Relaxed structures: CrTaC2

In CrTaC2, the spins of the Cr atoms were started parallel, alternating in sign from one plane of Cr to the next, or absent. Indices refer to the conventional cell of the ordered crystal (R-3m). On the cubic axes of the simpler crystal in which Cr and Ta aren't told apart, (0001) is of the type {111}, (11-20) is of the type {110} and (10-11) is of the type {311}. The atoms, the lattice and the sizes of the moments relaxed in each state.

CrTaC2 (R-3m), spins ferromagnetic, relaxed in PBEsol (VASP):
{"group": "R-3m", "cell": {"a": 3.075, "c": 14.317}, "sites": [["C", "6c", 0, 0, 0.2438], ["Cr", "3b", 0, 0, 0.5], ["Ta", "3a", 0, 0, 0]]}

CrTaC2 (R-3m), spins ferromagnetic, relaxed in PBE (GPAW):
{"group": "R-3m", "cell": {"a": 3.107, "c": 14.481}, "sites": [["C", "6c", 0, 0, 0.2446], ["Cr", "3b", 0, 0, 0.5], ["Ta", "3a", 0, 0, 0]]}

CrTaC2 (R-3m), spins ferromagnetic, relaxed in r2SCAN (GPAW) (doubtful):
{"group": "R-3m", "cell": {"a": 3.116, "c": 14.578}, "sites": [["C", "6c", 0, 0, 0.2468], ["Cr", "3b", 0, 0, 0.5], ["Ta", "3a", 0, 0, 0]]}

CrTaC2 (R-3m), spins alternating (0001) planes, relaxed in PBEsol (VASP):
{"group": "R-3m", "cell": {"a": 3.069, "c": 14.328}, "sites": [["C", "6c", 0, 0, 0.2439], ["Cr", "3b", 0, 0, 0.5], ["Ta", "3a", 0, 0, 0]]}

CrTaC2 (R-3m), spins alternating (0001) planes, relaxed in PBE (CP2K):
{"group": "R-3m", "cell": {"a": 3.106, "c": 14.507}, "sites": [["C", "6c", 0, 0, 0.2459], ["Cr", "3b", 0, 0, 0.5], ["Ta", "3a", 0, 0, 0]]}

CrTaC2 (started in R-3m), spins alternating (11-20) planes, relaxed in PBEsol (VASP):
{"group": "C2/m", "cell": {"a": 5.259, "b": 3.097, "c": 5.118, "beta": 110.46}, "sites": [["C", "4i", 0.2439, 0, 0.7335], ["Cr", "2d", 0, 0.5, 0.5], ["Ta", "2a", 0, 0, 0]]}

CrTaC2 (started in R-3m), spins alternating (11-20) planes, relaxed in PBE (CP2K):
{"group": "C2/m", "cell": {"a": 5.327, "b": 3.122, "c": 5.184, "beta": 110.42}, "sites": [["C", "4i", 0.2459, 0, 0.7398], ["Cr", "2d", 0, 0.5, 0.5], ["Ta", "2a", 0, 0, 0]]}

CrTaC2 (started in R-3m), spins alternating (10-11) planes, relaxed in PBEsol (VASP):
{"group": "C2/m", "cell": {"a": 5.272, "b": 3.088, "c": 5.117, "beta": 110.48}, "sites": [["C", "4i", 0.2436, 0, 0.7336], ["Cr", "2d", 0, 0.5, 0.5], ["Ta", "2a", 0, 0, 0]]}

CrTaC2 (started in R-3m), spins alternating (10-11) planes, relaxed in PBE (CP2K):
{"group": "C2/m", "cell": {"a": 5.342, "b": 3.114, "c": 5.177, "beta": 110.43}, "sites": [["C", "4i", 0.2455, 0, 0.7396], ["Cr", "2d", 0, 0.5, 0.5], ["Ta", "2a", 0, 0, 0]]}

CrTaC2 (R-3m), no spin, relaxed in PBEsol (VASP):
{"group": "R-3m", "cell": {"a": 3.05, "c": 14.332}, "sites": [["C", "6c", 0, 0, 0.2438], ["Cr", "3b", 0, 0, 0.5], ["Ta", "3a", 0, 0, 0]]}

CrTaC2 (R-3m), no spin, relaxed in PBE (GPAW):
{"group": "R-3m", "cell": {"a": 3.077, "c": 14.481}, "sites": [["C", "6c", 0, 0, 0.2443], ["Cr", "3b", 0, 0, 0.5], ["Ta", "3a", 0, 0, 0]]}

CrTaC2 (R-3m), no spin, relaxed in r2SCAN (GPAW):
{"group": "R-3m", "cell": {"a": 3.067, "c": 14.462}, "sites": [["C", "6c", 0, 0, 0.2449], ["Cr", "3b", 0, 0, 0.5], ["Ta", "3a", 0, 0, 0]]}
